Tetragonal V6MnRu from first principles

This crystal was built from V6MoRu (P4/mmm) by replacing Mo by Mn.

Method
VASP relaxed the cell in r2SCAN, with PBE PAW potentials (V_sv, Mn_pv, Ru_pv), a 500 eV cutoff, Gaussian smearing of 0.1 eV. That geometry also served for RPA@r2SCAN (VASP). A copy was also relaxed with PBEsol (VASP) and the machine-learned potential SevenNet-0.

Computing times, on virtual CPUs of a shared AMD EPYC server
Method | k-points | One run
r2SCAN (VASP) | 9×9×7 | not given
r2SCAN (GPAW) | 9×9×7 | 6.2 min on 8 CPUs
PBEsol (VASP) | 9×9×7 | not given
MS-PBEl (VASP) | 9×9×7 | not given
RPA@r2SCAN (VASP) | n/a | not given
SevenNet-0 | n/a | under 1 s on 1 CPU
One run is the wall time to compute the 8-atom cell from scratch, at fixed geometry with those k-points, plus any analysis of its bands, orbitals and charges, which differs between methods. The RPA's time for a cell covers about twenty starts of its program, on the primitive cell and several k-meshes, which count as one run.

The properties listed below are for a state with no moment on Mn. The formation energy's elemental references include antiferromagnetic fcc Mn. The RPA's numerical error is about 5 meV per atom in a crystal with a clear gap and 15 in one without, or at times three times that, so it doesn't resolve smaller differences. Its formation energies count from magnetic elements whose own energies can be 0.1 to 0.2 eV per atom off. The density of states is a broadened average over interpolated bands, and can be 20% or more from the value at the Fermi level itself.

Structure
The crystal is tetragonal (P4/mmm). Its primitive cell in fractional coordinates:
a, b, c = 4.161, 4.161, 5.9 Å; α, β, γ = 90°, 90°, 90°
V 0 0 0
V 0.5 0.5 0.5
V 0 0.5 0.2559
V 0 0.5 0.7441
V 0.5 0 0.2559
V 0.5 0 0.7441
Mn 0 0 0.5
Ru 0.5 0.5 0

Stability
At 0 K, SevenNet-0 finds it unstable against strain.

Properties
Method | Formation energy (eV/atom) | Volume per atom (Å³) | Density of states at E_F (states/eV per atom)
r2SCAN | −0.198 | 12.77 | 0.81
PBEsol | −0.235 | 12.49 | 0.78
RPA@r2SCAN | −0.223 | n/a | n/a
SevenNet-0 | −0.212 | 12.97 | n/a

It has no band gap in r2SCAN, and the states at the Fermi level are mainly V d.